Relaxed structures: C18H12N4

Biaxial strain was applied to C18H12N4 in the (001) plane. Positive strain is tensile. The atoms and the rest of the lattice relaxed, so that the only stress is the imposed one.

C18H12N4 (P-1), -1.5% biaxial strain in the (001) plane, relaxed in HSE06+D3 (VASP):
{"group": "P-1", "cell": {"a": 6.318, "b": 7.377, "c": 8.287, "alpha": 102.61, "beta": 91.99, "gamma": 103.62}, "sites": [["C", "2i", 0.0133, 0.7048, 0.4025], ["C", "2i", 0.0521, 0.4279, 0.4951], ["C", "2i", 0.1928, 0.8094, 0.9313], ["C", "2i", 0.2702, 0.9377, 0.8343], ["C", "2i", 0.2789, 0.6513, 0.9266], ["C", "2i", 0.3076, 0.274, 0.3809], ["C", "2i", 0.4347, 0.9088, 0.7333], ["C", "2i", 0.4422, 0.6213, 0.8253], ["C", "2i", 0.4778, 0.2494, 0.2724], ["H", "2i", 0.0664, 0.8322, 0.0124], ["H", "2i", 0.2022, 0.0597, 0.8365], ["H", "2i", 0.2165, 0.5518, 0.0027], ["H", "2i", 0.2602, 0.1653, 0.4528], ["H", "2i", 0.491, 0.5023, 0.1815], ["H", "2i", 0.4994, 0.0103, 0.6595], ["N", "2i", 0.054, 0.8173, 0.3233], ["N", "2i", 0.2141, 0.4127, 0.3914]]}

C18H12N4 (P-1), -1.5% biaxial strain in the (001) plane, relaxed in rVV10 (our DFT code):
{"group": "P-1", "cell": {"a": 6.241, "b": 7.372, "c": 8.203, "alpha": 102.7, "beta": 93.26, "gamma": 104.44}, "sites": [["C", "2i", 0.0149, 0.7067, 0.4013], ["C", "2i", 0.0523, 0.4269, 0.4958], ["C", "2i", 0.1895, 0.8107, 0.936], ["C", "2i", 0.2655, 0.9393, 0.8363], ["C", "2i", 0.2772, 0.6521, 0.9319], ["C", "2i", 0.3119, 0.273, 0.3827], ["C", "2i", 0.4297, 0.9105, 0.7331], ["C", "2i", 0.4407, 0.6221, 0.8287], ["C", "2i", 0.4808, 0.2483, 0.2722], ["H", "2i", 0.0635, 0.8334, 0.0188], ["H", "2i", 0.1959, 0.0611, 0.8377], ["H", "2i", 0.2159, 0.5525, 0.0099], ["H", "2i", 0.2664, 0.165, 0.4573], ["H", "2i", 0.4915, 0.5016, 0.1777], ["H", "2i", 0.4933, 0.012, 0.6572], ["N", "2i", 0.0552, 0.8223, 0.3226], ["N", "2i", 0.2156, 0.412, 0.3913]]}

C18H12N4 (P-1), -1.5% biaxial strain in the (001) plane, relaxed in r2SCAN+D3(BJ) (our DFT code):
{"group": "P-1", "cell": {"a": 6.25, "b": 7.4, "c": 8.17, "alpha": 103.37, "beta": 93.01, "gamma": 104.42}, "sites": [["C", "2i", 0.0151, 0.7048, 0.4029], ["C", "2i", 0.0521, 0.4276, 0.4951], ["C", "2i", 0.1903, 0.81, 0.9324], ["C", "2i", 0.2686, 0.9375, 0.8345], ["C", "2i", 0.2766, 0.6526, 0.9284], ["C", "2i", 0.309, 0.2743, 0.3817], ["C", "2i", 0.4337, 0.9084, 0.7331], ["C", "2i", 0.4409, 0.6223, 0.8268], ["C", "2i", 0.4785, 0.2494, 0.2723], ["H", "2i", 0.0631, 0.8327, 0.0135], ["H", "2i", 0.2006, 0.0586, 0.8362], ["H", "2i", 0.2133, 0.5539, 0.0049], ["H", "2i", 0.262, 0.1672, 0.4549], ["H", "2i", 0.4928, 0.5008, 0.1799], ["H", "2i", 0.4992, 0.0088, 0.6585], ["N", "2i", 0.0553, 0.8182, 0.3247], ["N", "2i", 0.2148, 0.4127, 0.3913]]}

C18H12N4 (P-1), +1.5% biaxial strain in the (001) plane, relaxed in HSE06+D3 (VASP):
{"group": "P-1", "cell": {"a": 6.511, "b": 7.602, "c": 8.036, "alpha": 103.9, "beta": 91.29, "gamma": 103.63}, "sites": [["C", "2i", 0.0177, 0.7001, 0.4022], ["C", "2i", 0.0497, 0.4293, 0.4947], ["C", "2i", 0.1968, 0.8101, 0.9267], ["C", "2i", 0.2778, 0.9316, 0.8268], ["C", "2i", 0.2811, 0.658, 0.9277], ["C", "2i", 0.2991, 0.2761, 0.3791], ["C", "2i", 0.4445, 0.9022, 0.7289], ["C", "2i", 0.4457, 0.6269, 0.8285], ["C", "2i", 0.4704, 0.2504, 0.2719], ["H", "2i", 0.0686, 0.8332, 0.0057], ["H", "2i", 0.2111, 0.0488, 0.8247], ["H", "2i", 0.2161, 0.5641, 0.0063], ["H", "2i", 0.2476, 0.1705, 0.451], ["H", "2i", 0.4876, 0.0012, 0.3464], ["H", "2i", 0.4893, 0.4924, 0.1744], ["N", "2i", 0.0575, 0.8116, 0.3244], ["N", "2i", 0.2104, 0.4123, 0.3895]]}

C18H12N4 (P-1), +1.5% biaxial strain in the (001) plane, relaxed in rVV10 (our DFT code):
{"group": "P-1", "cell": {"a": 6.43, "b": 7.597, "c": 7.918, "alpha": 103.72, "beta": 92.89, "gamma": 104.45}, "sites": [["C", "2i", 0.0176, 0.7014, 0.3993], ["C", "2i", 0.05, 0.4284, 0.4958], ["C", "2i", 0.1947, 0.8125, 0.9303], ["C", "2i", 0.2747, 0.934, 0.8267], ["C", "2i", 0.2807, 0.6604, 0.9336], ["C", "2i", 0.3018, 0.2747, 0.3807], ["C", "2i", 0.4416, 0.9044, 0.7273], ["C", "2i", 0.4455, 0.6289, 0.833], ["C", "2i", 0.4717, 0.2487, 0.2717], ["H", "2i", 0.0667, 0.8358, 0.0106], ["H", "2i", 0.2066, 0.0509, 0.8226], ["H", "2i", 0.2167, 0.567, 0.0153], ["H", "2i", 0.2512, 0.1693, 0.4556], ["H", "2i", 0.4886, 0.4903, 0.1681], ["H", "2i", 0.4911, 0.9993, 0.3509], ["N", "2i", 0.0546, 0.8161, 0.3216], ["N", "2i", 0.2114, 0.4118, 0.3893]]}

C18H12N4 (P-1), +1.5% biaxial strain in the (001) plane, relaxed in r2SCAN+D3(BJ) (our DFT code):
{"group": "P-1", "cell": {"a": 6.44, "b": 7.627, "c": 7.928, "alpha": 104.69, "beta": 92.31, "gamma": 104.43}, "sites": [["C", "2i", 0.0186, 0.6997, 0.4023], ["C", "2i", 0.0499, 0.4291, 0.4949], ["C", "2i", 0.1953, 0.8108, 0.9289], ["C", "2i", 0.2762, 0.931, 0.8274], ["C", "2i", 0.2802, 0.6598, 0.9308], ["C", "2i", 0.3006, 0.2766, 0.3797], ["C", "2i", 0.4432, 0.9013, 0.7287], ["C", "2i", 0.4451, 0.6281, 0.8309], ["C", "2i", 0.471, 0.2506, 0.2715], ["H", "2i", 0.0669, 0.8341, 0.0083], ["H", "2i", 0.2093, 0.0473, 0.8247], ["H", "2i", 0.2152, 0.5672, 0.0106], ["H", "2i", 0.2498, 0.1727, 0.4534], ["H", "2i", 0.4887, 0.0036, 0.3478], ["H", "2i", 0.4898, 0.4904, 0.1715], ["N", "2i", 0.0573, 0.8122, 0.3257], ["N", "2i", 0.2109, 0.4123, 0.3892]]}

C18H12N4 (P-1), +3% biaxial strain in the (001) plane, relaxed in HSE06+D3 (VASP):
{"group": "P-1", "cell": {"a": 6.607, "b": 7.714, "c": 7.939, "alpha": 104.55, "beta": 90.91, "gamma": 103.63}, "sites": [["C", "2i", 0.0201, 0.6982, 0.403], ["C", "2i", 0.0486, 0.4299, 0.4944], ["C", "2i", 0.2004, 0.8092, 0.9256], ["C", "2i", 0.2824, 0.9278, 0.8246], ["C", "2i", 0.2835, 0.6597, 0.9283], ["C", "2i", 0.2957, 0.2778, 0.3783], ["C", "2i", 0.448, 0.6283, 0.8297], ["C", "2i", 0.4491, 0.8982, 0.7276], ["C", "2i", 0.4669, 0.2518, 0.2716], ["H", "2i", 0.0723, 0.8326, 0.0042], ["H", "2i", 0.2168, 0.0431, 0.8214], ["H", "2i", 0.2178, 0.5682, 0.0078], ["H", "2i", 0.2431, 0.174, 0.4505], ["H", "2i", 0.482, 0.0074, 0.3483], ["H", "2i", 0.4879, 0.4889, 0.1719], ["N", "2i", 0.06, 0.8094, 0.3265], ["N", "2i", 0.2085, 0.4124, 0.3886]]}

C18H12N4 (P-1), +3% biaxial strain in the (001) plane, relaxed in rVV10 (our DFT code):
{"group": "P-1", "cell": {"a": 6.524, "b": 7.709, "c": 7.813, "alpha": 104.31, "beta": 92.51, "gamma": 104.44}, "sites": [["C", "2i", 0.0191, 0.6994, 0.3997], ["C", "2i", 0.049, 0.4292, 0.4955], ["C", "2i", 0.1974, 0.8111, 0.9292], ["C", "2i", 0.2788, 0.9298, 0.8244], ["C", "2i", 0.2822, 0.6617, 0.9345], ["C", "2i", 0.298, 0.2763, 0.3792], ["C", "2i", 0.4462, 0.9002, 0.7263], ["C", "2i", 0.4472, 0.63, 0.8347], ["C", "2i", 0.4683, 0.2503, 0.2709], ["H", "2i", 0.0692, 0.8344, 0.0088], ["H", "2i", 0.2117, 0.0446, 0.8189], ["H", "2i", 0.2173, 0.5706, 0.0172], ["H", "2i", 0.2457, 0.1722, 0.4539], ["H", "2i", 0.4852, 0.0056, 0.3525], ["H", "2i", 0.4879, 0.4873, 0.1651], ["N", "2i", 0.055, 0.8139, 0.3233], ["N", "2i", 0.2096, 0.412, 0.3882]]}

C18H12N4 (P-1), +3% biaxial strain in the (001) plane, relaxed in r2SCAN+D3(BJ) (our DFT code):
{"group": "P-1", "cell": {"a": 6.534, "b": 7.74, "c": 7.843, "alpha": 105.33, "beta": 91.9, "gamma": 104.43}, "sites": [["C", "2i", 0.0206, 0.6973, 0.4025], ["C", "2i", 0.0487, 0.4298, 0.4947], ["C", "2i", 0.1992, 0.81, 0.9276], ["C", "2i", 0.2811, 0.9273, 0.8251], ["C", "2i", 0.283, 0.6616, 0.9311], ["C", "2i", 0.2966, 0.2779, 0.3789], ["C", "2i", 0.4478, 0.6296, 0.8319], ["C", "2i", 0.4481, 0.8975, 0.7274], ["C", "2i", 0.4672, 0.2518, 0.2712], ["H", "2i", 0.0709, 0.8335, 0.0066], ["H", "2i", 0.2151, 0.0416, 0.8213], ["H", "2i", 0.2174, 0.5714, 0.0118], ["H", "2i", 0.2445, 0.1755, 0.4525], ["H", "2i", 0.4829, 0.0094, 0.3496], ["H", "2i", 0.4879, 0.4867, 0.1693], ["N", "2i", 0.0592, 0.8092, 0.3269], ["N", "2i", 0.2088, 0.4121, 0.3884]]}

C18H12N4 (P-1), +3% biaxial strain in the (001) plane, other dimensions held, relaxed in HSE06+D3 (VASP):
{"group": "P-1", "cell": {"a": 6.607, "b": 7.714, "c": 8.157, "alpha": 103.54, "beta": 91.75, "gamma": 103.62}, "sites": [["C", "2i", 0.0159, 0.6949, 0.3995], ["C", "2i", 0.0486, 0.4301, 0.4958], ["C", "2i", 0.2132, 0.8082, 0.919], ["C", "2i", 0.2916, 0.2765, 0.3815], ["C", "2i", 0.2928, 0.9284, 0.8206], ["C", "2i", 0.2957, 0.6579, 0.9196], ["C", "2i", 0.4565, 0.8995, 0.7245], ["C", "2i", 0.4572, 0.6273, 0.8222], ["C", "2i", 0.4599, 0.2512, 0.2763], ["H", "2i", 0.0877, 0.8312, 0.997], ["H", "2i", 0.2278, 0.0444, 0.819], ["H", "2i", 0.2313, 0.5646, 0.9965], ["H", "2i", 0.2406, 0.1721, 0.4524], ["H", "2i", 0.4765, 0.0047, 0.3494], ["H", "2i", 0.4795, 0.4906, 0.1807], ["N", "2i", 0.0533, 0.8025, 0.32], ["N", "2i", 0.2053, 0.4115, 0.3919]]}

C18H12N4 (P-1), +3% biaxial strain in the (001) plane, other dimensions held, relaxed in rVV10 (our DFT code):
{"group": "P-1", "cell": {"a": 6.526, "b": 7.709, "c": 8.057, "alpha": 103.57, "beta": 93.23, "gamma": 104.44}, "sites": [["C", "2i", 0.0154, 0.696, 0.397], ["C", "2i", 0.0491, 0.4293, 0.4968], ["C", "2i", 0.2098, 0.8105, 0.9227], ["C", "2i", 0.2879, 0.9302, 0.8206], ["C", "2i", 0.2944, 0.2749, 0.3826], ["C", "2i", 0.2944, 0.6603, 0.9254], ["C", "2i", 0.452, 0.9012, 0.7231], ["C", "2i", 0.4565, 0.6296, 0.8267], ["C", "2i", 0.4619, 0.2494, 0.2758], ["H", "2i", 0.0843, 0.8333, 0.0018], ["H", "2i", 0.2208, 0.0456, 0.817], ["H", "2i", 0.2313, 0.5675, 0.0049], ["H", "2i", 0.2441, 0.1705, 0.4557], ["H", "2i", 0.4787, 0.488, 0.1744], ["H", "2i", 0.4821, 0.0036, 0.3536], ["N", "2i", 0.0496, 0.8064, 0.3175], ["N", "2i", 0.2065, 0.4108, 0.3917]]}

C18H12N4 (P-1), +3% biaxial strain in the (001) plane, other dimensions held, relaxed in r2SCAN+D3(BJ) (our DFT code):
{"group": "P-1", "cell": {"a": 6.536, "b": 7.739, "c": 8.06, "alpha": 104.41, "beta": 92.68, "gamma": 104.42}, "sites": [["C", "2i", 0.0172, 0.6948, 0.4003], ["C", "2i", 0.0488, 0.4299, 0.4958], ["C", "2i", 0.2108, 0.8091, 0.9209], ["C", "2i", 0.2902, 0.9276, 0.8208], ["C", "2i", 0.2934, 0.2772, 0.3821], ["C", "2i", 0.2939, 0.6598, 0.9224], ["C", "2i", 0.4542, 0.8983, 0.724], ["C", "2i", 0.456, 0.6286, 0.8245], ["C", "2i", 0.4612, 0.2515, 0.276], ["H", "2i", 0.0849, 0.8322, 0.9991], ["H", "2i", 0.2247, 0.0426, 0.8185], ["H", "2i", 0.2295, 0.5679, 0.0003], ["H", "2i", 0.243, 0.1745, 0.4544], ["H", "2i", 0.4789, 0.0077, 0.3512], ["H", "2i", 0.4804, 0.4883, 0.1777], ["N", "2i", 0.0538, 0.8036, 0.3223], ["N", "2i", 0.206, 0.4116, 0.3915]]}
